Relaxed structures: Cu2O

A uniaxial stress strained Cu2O along [001]. Positive strain is tensile. The atoms and the rest of the lattice relaxed, so that the only stress is the imposed one.

Cu2O (Pn-3m), relaxed in PBE (GPAW):
{"group": "Pn-3m", "origin": 2, "cell": {"a": 4.322}, "sites": [["Cu", "4c", 0, 0, 0.5], ["O", "2a", 0.25, 0.25, 0.25]]}

Cu2O (Pn-3m), -1.5% uniaxial strain along [001], relaxed in PBE (GPAW):
{"group": "P4_2/nnm", "origin": 2, "cell": {"a": 4.352, "c": 4.257}, "sites": [["Cu", "4f", 0, 0, 0], ["O", "2b", 0.25, 0.75, 0.75]]}

Cu2O (Pn-3m), -0.75% uniaxial strain along [001], relaxed in PBE (GPAW):
{"group": "P4_2/nnm", "origin": 2, "cell": {"a": 4.337, "c": 4.289}, "sites": [["Cu", "4f", 0, 0, 0], ["O", "2b", 0.25, 0.75, 0.75]]}

Cu2O (Pn-3m), +0.75% uniaxial strain along [001], relaxed in PBE (GPAW):
{"group": "P4_2/nnm", "origin": 2, "cell": {"a": 4.306, "c": 4.354}, "sites": [["Cu", "4f", 0, 0, 0], ["O", "2b", 0.25, 0.75, 0.75]]}

Cu2O (Pn-3m), +1.5% uniaxial strain along [001], relaxed in PBE (GPAW):
{"group": "P4_2/nnm", "origin": 2, "cell": {"a": 4.292, "c": 4.386}, "sites": [["Cu", "4f", 0, 0, 0], ["O", "2b", 0.25, 0.75, 0.75]]}

Cu2O (Pn-3m), +1.5% uniaxial strain along [001], other dimensions held, relaxed in PBE (GPAW):
{"group": "P4_2/nnm", "origin": 2, "cell": {"a": 4.322, "c": 4.386}, "sites": [["Cu", "4f", 0, 0, 0], ["O", "2b", 0.25, 0.75, 0.75]]}
